Relaxed structures: Cu3Se2

Biaxial strain was applied to Cu3Se2 in the (001) plane. Positive strain is tensile. The atoms and the rest of the lattice relaxed, so that the only stress is the imposed one.

Cu3Se2 (Cmm2), relaxed in r2SCAN (VASP):
{"group": "Cmm2", "cell": {"a": 8.955, "b": 8.956, "c": 4.327}, "sites": [["Cu", "4c", 0.25, 0.25, 0], ["Cu", "4d", 0.1456, 0, 0.2411], ["Cu", "4e", 0, 0.3544, 0.7589], ["Se", "4d", 0.23, 0.5, 0.7361], ["Se", "4e", 0, 0.23, 0.2639]]}

Cu3Se2 (started in Cmm2), relaxed in PBE (VASP) (doubtful: it relaxed to a cell whose proportions differ from the given one's by over 8%):
{"group": "P-42_1m", "cell": {"a": 6.396, "c": 4.378}, "sites": [["Cu", "2a", 0, 0, 0], ["Cu", "4e", 0.1456, 0.3544, 0.7608], ["Se", "4e", 0.23, 0.73, 0.7348]]}

Cu3Se2 (started in Cmm2), relaxed in vdW-DF-C09 (SIESTA):
{"group": "P-42_1m", "cell": {"a": 6.287, "c": 4.409}, "sites": [["Cu", "2a", 0, 0, 0], ["Cu", "4e", 0.1451, 0.3549, 0.7691], ["Se", "4e", 0.2362, 0.7362, 0.7261]]}

Cu3Se2 (Cmm2), -1.2% biaxial strain in the (001) plane, relaxed in r2SCAN (VASP):
{"group": "Cmm2", "cell": {"a": 8.851, "b": 8.852, "c": 4.39}, "sites": [["Cu", "4c", 0.25, 0.25, 0], ["Cu", "4d", 0.1463, 0, 0.2397], ["Cu", "4e", 0, 0.3537, 0.7603], ["Se", "4d", 0.233, 0.5, 0.734], ["Se", "4e", 0, 0.233, 0.266]]}

Cu3Se2 (Cmm2), -1.2% biaxial strain in the (001) plane, relaxed in PBE (VASP) (doubtful: it relaxed to a cell whose proportions differ from the given one's by over 8%):
{"group": "Cm", "cell": {"a": 8.938, "b": 8.935, "c": 4.444, "beta": 90.0}, "sites": [["Cu", "2a", 0.1463, 0.5, 0.7614], ["Cu", "2a", 0.3537, 0, 0.7612], ["Cu", "4b", 0.25, 0.25, 0], ["Cu", "4b", 0.5, 0.3537, 0.2387], ["Se", "2a", 0.233, 0, 0.2668], ["Se", "2a", 0.267, 0.5, 0.2669], ["Se", "4b", 0, 0.267, 0.7331]]}

Cu3Se2 (Cmm2), -1.2% biaxial strain in the (001) plane, relaxed in vdW-DF-C09 (SIESTA):
{"group": "P-42_1m", "cell": {"a": 6.213, "c": 4.48}, "sites": [["Cu", "2a", 0, 0, 0], ["Cu", "4e", 0.1461, 0.3539, 0.7687], ["Se", "4e", 0.2396, 0.7396, 0.7255]]}

Cu3Se2 (Cmm2), -2.4% biaxial strain in the (001) plane, relaxed in r2SCAN (VASP):
{"group": "Cmm2", "cell": {"a": 8.744, "b": 8.745, "c": 4.46}, "sites": [["Cu", "4c", 0.25, 0.25, 0], ["Cu", "4d", 0.1474, 0, 0.2393], ["Cu", "4e", 0, 0.3526, 0.7607], ["Se", "4d", 0.236, 0.5, 0.7327], ["Se", "4e", 0, 0.236, 0.2673]]}

Cu3Se2 (Cmm2), -2.4% biaxial strain in the (001) plane, relaxed in PBE (VASP) (doubtful: it relaxed to a cell whose proportions differ from the given one's by over 8%):
{"group": "Cmm2", "cell": {"a": 8.827, "b": 8.829, "c": 4.512}, "sites": [["Cu", "4c", 0.25, 0.25, 0], ["Cu", "4d", 0.1471, 0.5, 0.2394], ["Cu", "4e", 0, 0.1471, 0.7607], ["Se", "4d", 0.2361, 0, 0.7321], ["Se", "4e", 0, 0.2639, 0.2679]]}

Cu3Se2 (Cmm2), -2.4% biaxial strain in the (001) plane, relaxed in vdW-DF-C09 (SIESTA):
{"group": "P-42_1m", "cell": {"a": 6.138, "c": 4.549}, "sites": [["Cu", "2a", 0, 0, 0], ["Cu", "4e", 0.1472, 0.3528, 0.7678], ["Se", "4e", 0.243, 0.743, 0.7252]]}

Cu3Se2 (Cmm2), -3.6% biaxial strain in the (001) plane, relaxed in r2SCAN (VASP):
{"group": "Cmm2", "cell": {"a": 8.636, "b": 8.637, "c": 4.533}, "sites": [["Cu", "4c", 0.25, 0.25, 0], ["Cu", "4d", 0.1483, 0.5, 0.2413], ["Cu", "4e", 0, 0.1483, 0.7587], ["Se", "4d", 0.2394, 0, 0.7327], ["Se", "4e", 0, 0.2606, 0.2674]]}

Cu3Se2 (Cmm2), -3.6% biaxial strain in the (001) plane, relaxed in PBE (VASP) (doubtful: it relaxed to a cell whose proportions differ from the given one's by over 8%):
{"group": "Cm", "cell": {"a": 8.721, "b": 8.718, "c": 4.585, "beta": 90.0}, "sites": [["Cu", "2a", 0.1481, 0, 0.2407], ["Cu", "2a", 0.3519, 0.5, 0.241], ["Cu", "4b", 0.25, 0.25, 0], ["Cu", "4b", 0.5, 0.1481, 0.7591], ["Se", "2a", 0.2392, 0.5, 0.7319], ["Se", "2a", 0.2608, 0, 0.7317], ["Se", "4b", 0, 0.2393, 0.2682]]}

Cu3Se2 (Cmm2), -3.6% biaxial strain in the (001) plane, relaxed in vdW-DF-C09 (SIESTA):
{"group": "P-42_1m", "cell": {"a": 6.062, "c": 4.63}, "sites": [["Cu", "2a", 0, 0, 0], ["Cu", "4e", 0.1484, 0.3516, 0.7654], ["Se", "4e", 0.2471, 0.7471, 0.726]]}

Cu3Se2 (Cmm2), -3.6% biaxial strain in the (001) plane, other dimensions held, relaxed in r2SCAN (VASP):
{"group": "Cmm2", "cell": {"a": 8.636, "b": 8.637, "c": 4.325}, "sites": [["Cu", "4c", 0.25, 0.25, 0], ["Cu", "4d", 0.1464, 0, 0.2334], ["Cu", "4e", 0, 0.3536, 0.7666], ["Se", "4d", 0.2364, 0.5, 0.7267], ["Se", "4e", 0, 0.2364, 0.2733]]}

Cu3Se2 (Cmm2), -3.6% biaxial strain in the (001) plane, other dimensions held, relaxed in PBE (VASP) (doubtful: it relaxed to a cell whose proportions differ from the given one's by over 8%):
{"group": "Cmm2", "cell": {"a": 8.718, "b": 8.721, "c": 4.378}, "sites": [["Cu", "4c", 0.25, 0.25, 0], ["Cu", "4d", 0.1463, 0.5, 0.2327], ["Cu", "4e", 0, 0.1463, 0.7672], ["Se", "4d", 0.2366, 0, 0.7259], ["Se", "4e", 0, 0.2634, 0.2741]]}

Cu3Se2 (Cmm2), -3.6% biaxial strain in the (001) plane, other dimensions held, relaxed in vdW-DF-C09 (SIESTA):
{"group": "P-42_1m", "cell": {"a": 6.062, "c": 4.408}, "sites": [["Cu", "2a", 0, 0, 0], ["Cu", "4e", 0.146, 0.354, 0.7759], ["Se", "4e", 0.2428, 0.7428, 0.7179]]}
